Relaxed structures: Ge3Si3N8

In Ge3Si3N8, every Ge atom was replaced by C, Zr or Hf. Each began in the structure of Ge3Si3N8, and the atoms and the lattice relaxed within its symmetry.

Hf3Si3N8 (R-3m), relaxed in PBEsol (VASP):
{"group": "R-3m", "cell": {"a": 5.857, "c": 15.051}, "sites": [["Hf", "3b", 0, 0, 0.5], ["Hf", "6c", 0, 0, 0.1245], ["N", "6c", 0, 0, 0.2672], ["N", "18h", 0.0262, 0.5131, 0.2634], ["Si", "9e", 0, 0.5, 0]]}

Zr3Si3N8 (R-3m), held on the lattice of Ge3Si3N8, relaxed in PBEsol (VASP):
{"group": "R-3m", "cell": {"a": 5.633, "c": 13.877}, "sites": [["N", "6c", 0, 0, 0.2664], ["N", "18h", 0.0273, 0.5136, 0.266], ["Si", "9e", 0, 0.5, 0], ["Zr", "3b", 0, 0, 0.5], ["Zr", "6c", 0, 0, 0.1233]]}
